Relaxed structures: InGa3Se2S2

In InGa3Se2S2, one Ga atom in 12 (next to 1 In and 3 Se) was replaced by Si, Fe or Pb. All runs used one cell of 32 atoms, in which the atoms and the lattice relaxed.

InGa3Se2S2 (P3m1), relaxed in PBE+D3(BJ) (GPAW):
{"group": "P3m1", "cell": {"a": 3.759, "c": 15.815}, "sites": [["Ga", "1a", 0, 0, 0.9196], ["Ga", "1c", "2/3", "1/3", 0.4165], ["Ga", "1c", "2/3", "1/3", 0.5716], ["In", "1a", 0, 0, 0.085], ["S", "1b", "1/3", "2/3", 0.3521], ["S", "1c", "2/3", "1/3", 0.164], ["Se", "1b", "1/3", "2/3", 0.6473], ["Se", "1c", "2/3", "1/3", 0.8439]]}

Si substituting for Ga (next to 1 In and 3 Se) in InGa3Se2S2 (P3m1), 1 in 12, spin-polarized, relaxed in PBE+D3(BJ) (GPAW):
{"group": "P3m1", "cell": {"a": 7.528, "c": 15.73}, "sites": [["Ga", "1b", "1/3", "2/3", 0.428], ["Ga", "1b", "1/3", "2/3", 0.5839], ["Ga", "3d", 0.0094, 0.5047, 0.0794], ["Ga", "3d", 0.3345, 0.1673, 0.5836], ["Ga", "3d", 0.3351, 0.1675, 0.4276], ["In", "1a", 0, 0, 0.9199], ["In", "3d", 0.0063, 0.5032, 0.914], ["S", "1b", "1/3", "2/3", 0.8306], ["S", "1c", "2/3", "1/3", 0.6494], ["S", "3d", 0.1664, 0.3328, 0.6478], ["S", "3d", 0.3303, 0.1651, 0.8385], ["Se", "1b", "1/3", "2/3", 0.1605], ["Se", "1c", "2/3", "1/3", 0.3497], ["Se", "3d", 0.1665, 0.3331, 0.3522], ["Se", "3d", 0.3261, 0.163, 0.154], ["Si", "1a", 0, 0, 0.0866]]}

Fe substituting for Ga (next to 1 In and 3 Se) in InGa3Se2S2 (P3m1), 1 in 12, spin-polarized, relaxed in PBE+D3(BJ) (GPAW):
{"group": "P3m1", "cell": {"a": 7.534, "c": 15.595}, "sites": [["Fe", "1a", 0, 0, 0.0959], ["Ga", "1b", "1/3", "2/3", 0.4266], ["Ga", "1b", "1/3", "2/3", 0.5839], ["Ga", "3d", 0.0009, 0.5004, 0.0794], ["Ga", "3d", 0.3341, 0.1671, 0.5843], ["Ga", "3d", 0.3342, 0.1671, 0.4268], ["In", "1a", 0, 0, 0.925], ["In", "3d", 0.5012, 0.0023, 0.9118], ["S", "1b", "1/3", "2/3", 0.8338], ["S", "1c", "2/3", "1/3", 0.6498], ["S", "3d", 0.1667, 0.3334, 0.6486], ["S", "3d", 0.3268, 0.1634, 0.8351], ["Se", "1b", "1/3", "2/3", 0.1562], ["Se", "1c", "2/3", "1/3", 0.35], ["Se", "3d", 0.1665, 0.333, 0.3508], ["Se", "3d", 0.3348, 0.1674, 0.1561]]}

Pb substituting for Ga (next to 1 In and 3 Se) in InGa3Se2S2 (P3m1), 1 in 12, spin-polarized, relaxed in PBE+D3(BJ) (GPAW):
{"group": "P3m1", "cell": {"a": 7.589, "c": 15.919}, "sites": [["Ga", "1b", "1/3", "2/3", 0.4293], ["Ga", "1b", "1/3", "2/3", 0.5842], ["Ga", "3d", 0.331, 0.1655, 0.4295], ["Ga", "3d", 0.3317, 0.1659, 0.5837], ["Ga", "3d", 0.5034, 0.0068, 0.083], ["In", "1a", 0, 0, 0.8858], ["In", "3d", 0.5023, 0.0046, 0.9171], ["Pb", "1a", 0, 0, 0.0743], ["S", "1b", "1/3", "2/3", 0.843], ["S", "1c", "2/3", "1/3", 0.6444], ["S", "3d", 0.1667, 0.3335, 0.6474], ["S", "3d", 0.353, 0.1765, 0.8297], ["Se", "1b", "1/3", "2/3", 0.1525], ["Se", "1c", "2/3", "1/3", 0.3577], ["Se", "3d", 0.1669, 0.3337, 0.3547], ["Se", "3d", 0.355, 0.1775, 0.1645]]}
